Ti2CoPt2Si4 (P-3m1)

Ti2CoPt2Si4 was derived from Ti2CoNi2Si4 (P-3m1; itself made from NiSi2 by substitution) by replacing Ni by Pt.

Structure relaxed by r2SCAN in our DFT code. Relaxed separately: the hybrid HSE06 (our DFT code), PBEsol (our DFT code) and the machine-learned potential MACE-MPA-0.

Computing times, on virtual CPUs of a shared AMD EPYC server
Method | k-points | One run
r2SCAN (our DFT code) | 9×9×3 | 44 s on 1 CPU
r2SCAN (VASP) | 9×9×3 | not given
PBEsol (our DFT code) | 9×9×3 | 19 s on 1 CPU
MVS (VASP) | 9×9×3 | not given
r2SCAN+rVV10 (our DFT code) | 9×9×3 | 20 s on 1 CPU
HSE06 (our DFT code) | 9×9×3 | 46 s on 4 CPUs
MACE-MPA-0 | n/a | under 1 s on 1 CPU
PBEsol+DMFT (w2dynamics) | 12×12×4 | not given
One run is the wall time to compute the 9-atom cell from scratch, at fixed geometry with those k-points, plus any analysis of its bands, orbitals and charges, which differs between methods. DMFT's k-points and times are for primitive cells, which can have fewer atoms, and one run covers its bands and all the iterations of its loop.

The properties listed below are for a state with no moment on Co. HSE06 tends to make a metal's bands too wide and its moments too large, so a GGA is often nearer to measurement. The density of states is a broadened average over interpolated bands, and can be 20% or more from the value at the Fermi level itself.

Property | r2SCAN | HSE06 | PBEsol | MACE-MPA-0
Formation energy (eV/atom) | −0.666 | −0.663 | −0.691 | −0.617
Volume per atom (Å³) | 15.56 | 15.41 | 15.39 | 16.03
Bulk modulus (GPa) | 171 | 175 | 172 | 170
Density of states at E_F (states/eV per atom) | 0.57 | 0.52 | 0.56 | n/a
Shear modulus (GPa) | 52 | 41 | 52 | 46
Debye temperature from elasticity (K) | 348 | 309 | 345 | 328
Highest phonon at Γ (cm⁻¹) | n/a | 361 | 351 | 300

It has no band gap in r2SCAN. It has none in HSE06 either. Dynamical mean-field theory (PBEsol+DMFT in w2dynamics; U = 7.3 eV and J = 0.88 eV on Co d; U = 3.7 eV and J = 0.57 eV on Ti d) describes the paramagnet at 600 K. Such results depend on U and J. The paramagnet is a Fermi liquid. It has a mass enhancement of 1.1 and no large unscreened d moment.

At 0 K, PBEsol finds no imaginary vibration at the zone centre.

The crystal is trigonal, P-3m1 (No. 164), with a = 4.052 Å, c = 9.850 Å. Its sites are Si 2d (1/3, 2/3, 0.071), 2d (2/3, 1/3, 0.414); Ti 2c (0, 0, 0.238); Co 1a (0, 0, 0); Pt 2d (1/3, 2/3, 0.336).